CrZrWN3 (P3m1)

This crystal was modelled from CrTiWN3 (P3m1; itself made from WN by substitution) by replacing Ti by Zr.

How was it computed?
r2SCAN: meta-GGA DFT (our DFT code), gave the structure
PBEsol: plane-wave DFT (our DFT code), relaxed for itself
PET-OMat-S: machine-learned potential, relaxed for itself
r2SCAN+rVV10: meta-GGA DFT (our DFT code), relaxed for itself

Computing times, on virtual CPUs of a shared AMD EPYC server
Method | k-points | One run
r2SCAN (our DFT code) | 16×16×5 | 57 s on 1 CPU
PBEsol (our DFT code) | 16×16×5 | 42 s on 1 CPU
r2SCAN+rVV10 (our DFT code) | 16×16×5 | 35 s on 1 CPU
TM (VASP) | 16×16×5 | not given
PET-OMat-S | n/a | under 1 s on 1 CPU
PBEsol+DMFT (w2dynamics) | 22×22×8 | not given
One run is the wall time to compute the 6-atom cell from scratch, at fixed geometry with those k-points, plus any analysis of its bands, orbitals and charges, which differs between methods. DMFT's k-points and times are for primitive cells, which can have fewer atoms, and one run covers its bands and all the iterations of its loop.

A machine-learned potential finds that this structure, once disturbed, distorts and gains at least 9 meV per atom. The properties listed below are for a state with no moment on Cr. The density of states is a broadened average over interpolated bands, and can be 20% or more from the value at the Fermi level itself.

What does the calculation predict?
Property | Method and value
Formation energy (eV/atom) | r2SCAN gives −0.716, PBEsol gives −0.819, PET-OMat-S gives −0.721, r2SCAN+rVV10 gives −0.796
Volume per atom (Å³) | r2SCAN gives 10.18, PBEsol gives 10.00, PET-OMat-S gives 10.39, r2SCAN+rVV10 gives 10.12
Bulk modulus (GPa) | PBEsol gives 318
Density of states at E_F (states/eV per atom) | r2SCAN gives 0.43, PBEsol gives 0.45, r2SCAN+rVV10 gives 0.43
Shear modulus (GPa) | PBEsol gives 170
Debye temperature from elasticity (K) | PBEsol gives 628

It has no band gap in r2SCAN, and the states at the Fermi level are mainly Cr d. Dynamical mean-field theory (PBEsol+DMFT in w2dynamics; U = 5.7 eV and J = 0.7 eV on Cr d; a static U of 6 eV on N p) describes the paramagnet at 600 K. Such results depend on U and J, and some true Mott insulators stay metals. The paramagnet is a Fermi liquid. It has a mass enhancement of 1.8 and unscreened d moments of up to 0.9 μB.

What is known of its stability?
At 0 K, r2SCAN finds no imaginary vibration at the zone centre, though PET-OMat-S finds it unstable against strain.

Where are the atoms?
Trigonal, P3m1 (No. 156), with a = 2.885 Å, c = 8.473 Å
N 1a (0, 0, 0.025), 1a (0, 0, 0.338), 1a (0, 0, 0.634)
Zr 1b (1/3, 2/3, 0.826)
Cr 1b (1/3, 2/3, 0.498)
W 1b (1/3, 2/3, 0.180)